Relaxed structures: ZnSiAs2

The amount of Ge in ZnSiAs2 was varied, by putting it in place of one Zn atom in cells of 64, 40 and 16 atoms. In each cell the atoms and the lattice relaxed.

Ge substituting for Zn in ZnSiAs2 (I-42d), 6.25% Ge, spin-polarized, relaxed in r2SCAN:
{"group": "I-4", "cell": {"a": 11.264, "c": 21.848}, "sites": [["As", "8g", 0.1175, 0.374, 0.4375], ["As", "8g", 0.118, 0.875, 0.9377], ["As", "8g", 0.1185, 0.3746, 0.9378], ["As", "8g", 0.1189, 0.8766, 0.4377], ["As", "8g", 0.1226, 0.6293, 0.8127], ["As", "8g", 0.1247, 0.1323, 0.8123], ["As", "8g", 0.1253, 0.1313, 0.3122], ["As", "8g", 0.1338, 0.6401, 0.3168], ["Ge", "2c", 0, 0.5, 0.25], ["Si", "2a", 0, 0, 0], ["Si", "2b", 0, 0, 0.5], ["Si", "4f", 0, 0.5, 0], ["Si", "8g", 0.0001, 0.7497, 0.8751], ["Si", "8g", 0.0006, 0.7528, 0.3756], ["Si", "8g", 0.2469, 0.253, 0.7496], ["Zn", "2d", 0, 0.5, 0.75], ["Zn", "4e", 0, 0, 0.2499], ["Zn", "8g", 0.0003, 0.7495, 0.625], ["Zn", "8g", 0.0026, 0.7518, 0.1238], ["Zn", "8g", 0.2497, 0.2498, 0.5004]]}

Ge substituting for Zn in ZnSiAs2 (I-42d), 6.25% Ge, spin-polarized, relaxed in PBEsol:
{"group": "I-4", "cell": {"a": 11.227, "c": 21.779}, "sites": [["As", "8g", 0.1189, 0.3741, 0.4378], ["As", "8g", 0.1193, 0.8751, 0.9374], ["As", "8g", 0.1196, 0.3745, 0.9378], ["As", "8g", 0.1198, 0.8761, 0.4375], ["As", "8g", 0.1229, 0.6283, 0.8128], ["As", "8g", 0.1245, 0.1313, 0.8123], ["As", "8g", 0.1254, 0.1301, 0.3122], ["As", "8g", 0.1327, 0.6377, 0.316], ["Ge", "2c", 0, 0.5, 0.25], ["Si", "2a", 0, 0, 0], ["Si", "2b", 0, 0, 0.5], ["Si", "4f", 0, 0.5, 0.5001], ["Si", "8g", 0.0001, 0.7497, 0.8751], ["Si", "8g", 0.0005, 0.2476, 0.3756], ["Si", "8g", 0.2469, 0.7469, 0.7502], ["Zn", "2d", 0, 0.5, 0.75], ["Zn", "4e", 0, 0, 0.25], ["Zn", "8g", 0.0004, 0.7495, 0.6249], ["Zn", "8g", 0.0032, 0.7516, 0.124], ["Zn", "8g", 0.2498, 0.75, 0.4993]]}

Ge substituting for Zn in ZnSiAs2 (I-42d), 10% Ge, relaxed in r2SCAN:
{"group": "I-4", "cell": {"a": 12.629, "c": 10.924}, "sites": [["As", "8g", 0.0464, 0.6469, 0.3743], ["As", "8g", 0.0505, 0.1658, 0.6329], ["As", "8g", 0.0524, 0.6528, 0.8767], ["As", "8g", 0.0533, 0.1439, 0.1254], ["As", "8g", 0.2431, 0.2476, 0.3759], ["Ge", "2b", 0, 0, 0.5], ["Si", "2a", 0, 0, 0], ["Si", "2c", 0, 0.5, 0.25], ["Si", "8g", 0.0988, 0.3037, 0.4994], ["Si", "8g", 0.1006, 0.7979, 0.7517], ["Zn", "2d", 0, 0.5, 0.75], ["Zn", "8g", 0.0994, 0.7981, 0.2474], ["Zn", "8g", 0.1019, 0.2981, 0.0002]]}

Ge substituting for Zn in ZnSiAs2 (I-42d), 10% Ge, relaxed in PBEsol:
{"group": "I-4", "cell": {"a": 12.58, "c": 10.915}, "sites": [["As", "8g", 0.0475, 0.6473, 0.3744], ["As", "8g", 0.0508, 0.1644, 0.6329], ["As", "8g", 0.0518, 0.6522, 0.8764], ["As", "8g", 0.0529, 0.1449, 0.125], ["As", "8g", 0.2442, 0.2481, 0.3758], ["Ge", "2b", 0, 0, 0.5], ["Si", "2a", 0, 0, 0], ["Si", "2c", 0, 0.5, 0.25], ["Si", "8g", 0.0988, 0.3036, 0.4991], ["Si", "8g", 0.101, 0.7981, 0.7519], ["Zn", "2d", 0, 0.5, 0.75], ["Zn", "8g", 0.0992, 0.798, 0.2474], ["Zn", "8g", 0.1017, 0.2982, 0.9999]]}

Ge substituting for Zn in ZnSiAs2 (I-42d), 25% Ge, relaxed in r2SCAN:
16
Lattice="-2.8434 2.8497 5.4322 2.8434 -2.8497 5.4322 5.7268 5.7391 0" pbc="T T T"
Si 2.893 2.896 0.004
Si 2.853 0.01 2.717
Zn 5.717 2.879 2.73
Si 2.873 5.729 2.716
As 1.466 1.294 4.136
As 4.281 4.38 4.067
Zn 2.84 2.91 5.428
Si 5.697 5.712 5.436
Zn 2.907 8.549 5.428
As 4.431 1.535 6.731
As 7.003 4.224 6.731
As -1.336 1.415 6.81
As 1.356 4.304 6.81
Ge 2.853 0.01 8.103
As 4.309 4.228 9.499
As 1.397 1.576 9.568

Ge substituting for Zn in ZnSiAs2 (I-42d), 25% Ge, relaxed in PBEsol:
16
Lattice="-2.8361 2.8522 5.4322 2.8361 -2.8522 5.4322 5.6564 5.6886 0" pbc="T T T"
Zn 5.66 2.84 2.735
Si 2.824 5.693 2.736
As 1.457 1.299 4.12
As 4.233 4.324 4.069
Zn 2.797 2.889 5.431
Si 0.017 5.715 5.436
Si 5.632 5.67 5.436
Zn 2.852 8.496 5.431
As 4.363 1.502 6.726
As 6.957 4.178 6.726
As -1.347 1.412 6.806
As 1.339 4.284 6.806
Ge 2.832 -0.004 8.122
Si -0.004 2.848 8.146
As 4.251 4.209 9.501
As 1.371 1.545 9.552
